Computed properties of CaAu2GeS2Se2 (C2)

The starting structure is a calculated one from the Open Quantum Materials Database.

r2SCAN: meta-GGA DFT (our DFT code), gave the structure
HSE06: hybrid DFT (VASP), at the r2SCAN geometry
PBEsol: plane-wave DFT (our DFT code), relaxed for itself
PBEsol+SOC: plane-wave DFT (GPAW), at the r2SCAN geometry

Computing times, on virtual CPUs of a shared AMD EPYC server
Method | k-points | One run
r2SCAN (our DFT code) | 4×4×5 | 94 s on 1 CPU
PBEsol (our DFT code) | 4×4×5 | 52 s on 1 CPU
PBEsol+SOC (GPAW) | 4×4×5 | not given
r2SCAN+D3(BJ) (VASP) | 4×4×5 | not given
rMGGAC (VASP) | 4×4×5 | not given
HSE12 (our DFT code) | 3×3×3 | 97 s on 1 CPU
HSE06 (VASP) | 3×3×3 | not given
One run is the wall time to compute the 8-atom cell from scratch, at fixed geometry with those k-points, plus any analysis of its bands, orbitals and charges, which differs between methods.

The formation energy's elemental references include the S8 molecule.

Property | Method and value
Band gap (eV) | r2SCAN gives 1.50, HSE06 gives 2.01, PBEsol gives 0.87, PBEsol+SOC gives 1.05
Formation energy (eV/atom) | r2SCAN gives −0.733, PBEsol gives −0.607
Volume per atom (Å³) | r2SCAN gives 25.66, PBEsol gives 24.13
Harmonic-mean electron mass (m_e) | r2SCAN gives 0.334, PBEsol gives 0.305
Harmonic-mean hole mass (m_e) | r2SCAN gives 0.66, PBEsol gives 0.57
Long-wavelength refractive index | r2SCAN gives 2.49

In r2SCAN the gap is indirect; the valence edge is mainly Au s and Au d.

At 0 K, r2SCAN finds no imaginary vibration at the zone centre, though PBEsol finds almost no stiffness against one strain.

The crystal is monoclinic (C2). Its primitive cell in POSCAR format:
CaAu2GeS2Se2
1.0
5.4756 -3.5519 -0.0032
5.4756 3.5519 -0.0032
-3.6824 0 5.2803
S Ca Ge Se Au
2 1 1 2 2
Direct
0.4404 0.8438 0.3381
0.1562 0.5596 0.6619
0.9997 0.0003 0
0.487 0.513 0
0.848 0.4732 0.9605
0.5268 0.152 0.0395
0.7108 0.2892 0.5
0.2834 0.7166 0.5

Ca has 2 S at 2.79 and 2 Se at 2.93 Å; Ge has 2 S at 2.25 and 2 Se at 2.39 Å.